Relaxed structures: Rb2SrCaAs2

In Rb2SrCaAs2, a fraction x of the Rb atoms was replaced by Cs. Every composition used one cell of 12 atoms with 4 of these sites, and the atoms and the lattice relaxed.

Rb2SrCaAs2 (P-4m2), relaxed in rev-vdW-DF2 (CP2K):
{"group": "P-4m2", "cell": {"a": 5.306, "c": 8.024}, "sites": [["As", "2g", 0, 0.5, 0.1898], ["Ca", "1b", 0.5, 0.5, 0], ["Rb", "2g", 0, 0.5, 0.6237], ["Sr", "1a", 0, 0, 0]]}

CsRb3Sr2Ca2As4 (Fmm2), relaxed in PBEsol (our DFT code):
{"group": "Fmm2", "cell": {"a": 10.508, "b": 10.512, "c": 15.899}, "sites": [["As", "4a", 0, 0, 0.1583], ["As", "4a", 0, 0, 0.654], ["As", "8b", 0.25, 0.25, 0.3444], ["Ca", "8c", 0, 0.2498, 0.2499], ["Cs", "4a", 0, 0, 0.9384], ["Rb", "4a", 0, 0, 0.4371], ["Rb", "8b", 0.25, 0.25, 0.0617], ["Sr", "8d", 0.249, 0, 0.7501]]}

CsRb3Sr2Ca2As4 (Fmm2), relaxed in rev-vdW-DF2 (CP2K):
{"group": "Fmm2", "cell": {"a": 10.631, "b": 10.633, "c": 16.21}, "sites": [["As", "4a", 0, 0, 0.1592], ["As", "4a", 0, 0, 0.6538], ["As", "8b", 0.25, 0.25, 0.3441], ["Ca", "8c", 0, 0.2496, 0.2499], ["Cs", "4a", 0, 0, 0.939], ["Rb", "4a", 0, 0, 0.4367], ["Rb", "8b", 0.25, 0.25, 0.0617], ["Sr", "8d", 0.2488, 0, 0.7501]]}

CsRbSrCaAs2 (Pmm2), relaxed in r2SCAN (our DFT code):
{"group": "Pmm2", "cell": {"a": 5.317, "b": 5.319, "c": 8.147}, "sites": [["As", "1b", 0, 0.5, 0.8149], ["As", "1c", 0.5, 0, 0.1835], ["Ca", "1d", 0.5, 0.5, 0.0008], ["Cs", "1c", 0.5, 0, 0.6243], ["Rb", "1b", 0, 0.5, 0.3768], ["Sr", "1a", 0, 0, 0.9998]]}

CsRbSrCaAs2 (Pmm2), relaxed in PBEsol (our DFT code):
{"group": "Pmm2", "cell": {"a": 5.259, "b": 5.262, "c": 8.024}, "sites": [["As", "1b", 0, 0.5, 0.8124], ["As", "1c", 0.5, 0, 0.1859], ["Ca", "1d", 0.5, 0.5, 0.0006], ["Cs", "1c", 0.5, 0, 0.6253], ["Rb", "1b", 0, 0.5, 0.3762], ["Sr", "1a", 0, 0, 0.9996]]}

CsRbSrCaAs2 (Pmm2), relaxed in rev-vdW-DF2 (CP2K):
{"group": "Pmm2", "cell": {"a": 5.324, "b": 5.324, "c": 8.196}, "sites": [["As", "1b", 0, 0.5, 0.8135], ["As", "1c", 0.5, 0, 0.1845], ["Ca", "1d", 0.5, 0.5, 0.0009], ["Cs", "1c", 0.5, 0, 0.625], ["Rb", "1b", 0, 0.5, 0.3764], ["Sr", "1a", 0, 0, 0.9996]]}

Cs3RbSr2Ca2As4 (Fmm2), relaxed in PBEsol (our DFT code):
{"group": "Fmm2", "cell": {"a": 10.531, "b": 10.532, "c": 16.169}, "sites": [["As", "4a", 0, 0, 0.3408], ["As", "4a", 0, 0, 0.8449], ["As", "8b", 0.25, 0.25, 0.1575], ["Ca", "8d", 0.2498, 0, 0.2498], ["Cs", "4a", 0, 0, 0.5613], ["Cs", "8b", 0.25, 0.25, 0.4374], ["Rb", "4a", 0, 0, 0.0633], ["Sr", "8c", 0, 0.2491, 0.7501]]}

Cs3RbSr2Ca2As4 (Fmm2), relaxed in rev-vdW-DF2 (CP2K):
{"group": "Fmm2", "cell": {"a": 10.66, "b": 10.662, "c": 16.554}, "sites": [["As", "4a", 0, 0, 0.1604], ["As", "4a", 0, 0, 0.6556], ["As", "8b", 0.25, 0.25, 0.3416], ["Ca", "8c", 0, 0.2496, 0.2503], ["Cs", "4a", 0, 0, 0.9391], ["Cs", "8b", 0.25, 0.25, 0.0624], ["Rb", "4a", 0, 0, 0.4364], ["Sr", "8d", 0.2489, 0, 0.75]]}

Cs2SrCaAs2 (P-4m2), relaxed in r2SCAN (our DFT code):
{"group": "P-4m2", "cell": {"a": 5.333, "c": 8.3}, "sites": [["As", "2g", 0, 0.5, 0.1807], ["Ca", "1b", 0.5, 0.5, 0], ["Cs", "2g", 0, 0.5, 0.6241], ["Sr", "1a", 0, 0, 0]]}

Cs2SrCaAs2 (P-4m2), relaxed in PBEsol (our DFT code):
{"group": "P-4m2", "cell": {"a": 5.27, "c": 8.153}, "sites": [["As", "2g", 0, 0.5, 0.1839], ["Ca", "1b", 0.5, 0.5, 0], ["Cs", "2g", 0, 0.5, 0.625], ["Sr", "1a", 0, 0, 0]]}

Cs2SrCaAs2 (P-4m2), relaxed in rev-vdW-DF2 (CP2K):
{"group": "P-4m2", "cell": {"a": 5.336, "c": 8.364}, "sites": [["As", "2g", 0, 0.5, 0.1817], ["Ca", "1b", 0.5, 0.5, 0], ["Cs", "2g", 0, 0.5, 0.6251], ["Sr", "1a", 0, 0, 0]]}
